Relaxed structures: Co2NiSi6

In Co2NiSi6, every Ni atom was replaced by Pd or Pt. Each began in the structure of Co2NiSi6, and the atoms and the lattice relaxed within its symmetry.

Co2PdSi6 (P-3m1), relaxed in PBEsol (VASP):
{"group": "P-3m1", "cell": {"a": 3.82, "c": 9.601}, "sites": [["Co", "2d", "1/3", "2/3", 0.8396], ["Pd", "1b", 0, 0, 0.5], ["Si", "2c", 0, 0, 0.2324], ["Si", "2d", "1/3", "2/3", 0.0791], ["Si", "2d", "1/3", "2/3", 0.6062]]}

Co2PtSi6 (P-3m1), relaxed in PBEsol (VASP):
{"group": "P-3m1", "cell": {"a": 3.828, "c": 9.618}, "sites": [["Co", "2d", "1/3", "2/3", 0.8399], ["Pt", "1b", 0, 0, 0.5], ["Si", "2c", 0, 0, 0.2311], ["Si", "2d", "1/3", "2/3", 0.0793], ["Si", "2d", "1/3", "2/3", 0.6072]]}

Co2PtSi6 (P-3m1), held on the lattice of Co2NiSi6, relaxed in PBEsol (VASP):
{"group": "P-3m1", "cell": {"a": 3.759, "c": 9.266}, "sites": [["Co", "2d", "1/3", "2/3", 0.8403], ["Pt", "1b", 0, 0, 0.5], ["Si", "2c", 0, 0, 0.2303], ["Si", "2d", "1/3", "2/3", 0.0813], ["Si", "2d", "1/3", "2/3", 0.6061]]}
